Relaxed structures: Ta2CrSe6

Sheets with different numbers of layers were taken from layered Ta2CrSe6, stacked as in the bulk. Each sheet stands free in vacuum, and its atoms and in-plane lattice relaxed.

A sheet of Ta2CrSe6 (C2/m), 1 layer, spin-polarized, relaxed in rVV10:
9
Lattice="9.3736 0.0039 0 -0.6783 3.4969 0 0 0 16.2285" pbc="T T F"
Se 4.026 0.781 6.534
Se 0.551 1.921 6.51
Se 6.745 3.122 6.507
Ta 2.511 2.301 8.043
Cr 0 0 8.114
Ta 6.184 1.199 8.186
Se 1.951 0.378 9.722
Se 8.145 1.58 9.718
Se 4.67 2.72 9.695

A sheet of Ta2CrSe6 (C2/m), 2 layers, spin-polarized, relaxed in rVV10:
18
Lattice="9.3668 0.0018 0 -0.6785 3.4984 0 0 0 22.5865" pbc="T T F"
Se 4.03 0.782 6.523
Se 0.561 1.924 6.509
Se 6.749 3.124 6.493
Ta 2.524 2.305 8.044
Cr 0.006 0.001 8.109
Ta 6.184 1.199 8.171
Se 1.957 0.38 9.717
Se 8.14 1.579 9.711
Se 4.676 2.722 9.686
Se 5.862 1.137 12.876
Se 2.679 2.335 12.869
Se 8.648 3.492 12.9
Ta 7.819 1.516 14.416
Ta 2.112 0.41 14.543
Cr 4.63 2.713 14.477
Se 4.075 0.79 16.078
Se 0.606 1.932 16.063
Se 6.575 3.09 16.093
